Relaxed structures: Si6CGe5

In Si6CGe5, a fraction x of the Ge atoms was replaced by Sn. Every composition used one cell of 12 atoms with 5 of these sites, and the atoms and the lattice relaxed.

Si6CSn2Ge3 (C2), relaxed in PBEsol:
{"group": "C2", "cell": {"a": 12.096, "b": 5.484, "c": 7.768, "beta": 107.59}, "sites": [["C", "2b", 0, 0.4205, 0.5], ["Ge", "2a", 0, 0.4192, 0], ["Ge", "4c", 0.1663, 0.9189, 0.3563], ["Si", "4c", 0.0097, 0.6222, 0.2945], ["Si", "4c", 0.1424, 0.2301, 0.5611], ["Si", "4c", 0.1563, 0.1447, 0.0926], ["Sn", "4c", 0.1626, 0.9143, 0.8129]]}

Si6CSn3Ge2 (C2), relaxed in PBEsol:
{"group": "C2", "cell": {"a": 12.454, "b": 5.538, "c": 7.887, "beta": 108.84}, "sites": [["C", "2b", 0, 0.4191, 0.5], ["Ge", "4c", 0.1603, 0.9147, 0.8113], ["Si", "4c", 0.0011, 0.6285, 0.7038], ["Si", "4c", 0.1363, 0.2177, 0.5703], ["Si", "4c", 0.1711, 0.1524, 0.0759], ["Sn", "2a", 0, 0.4229, 0], ["Sn", "4c", 0.167, 0.9157, 0.3473]]}

Si6CSn4Ge (P1), relaxed in PBEsol:
12
Lattice="6.2622 -2.8118 0.0032 6.2605 2.8082 0.0022 -2.5014 -0.0007 7.5815" pbc="T T T"
Sn 6.266 -0.433 0.012
Si 1.843 0.73 0.513
Sn 10.027 -0.493 1.404
Si 5.585 0.642 2.32
Sn 1.22 -0.469 2.665
Si 3.484 -1.516 3.326
C 5.031 -0.455 3.862
Si 6.55 -1.579 4.344
Sn 8.817 -0.466 4.936
Si 4.526 0.735 5.36
Ge -0.038 -0.479 6.094
Si 8.068 0.947 6.895

Si6CSn5 (C2), relaxed in PBEsol:
{"group": "C2", "cell": {"a": 12.628, "b": 5.697, "c": 8.098, "beta": 107.89}, "sites": [["C", "2b", 0, 0.42, 0.5], ["Si", "4c", 0.0053, 0.618, 0.3026], ["Si", "4c", 0.1356, 0.2323, 0.5634], ["Si", "4c", 0.1637, 0.1459, 0.083], ["Sn", "2a", 0, 0.4244, 0], ["Sn", "4c", 0.1601, 0.9134, 0.8077], ["Sn", "4c", 0.1666, 0.9182, 0.354]]}
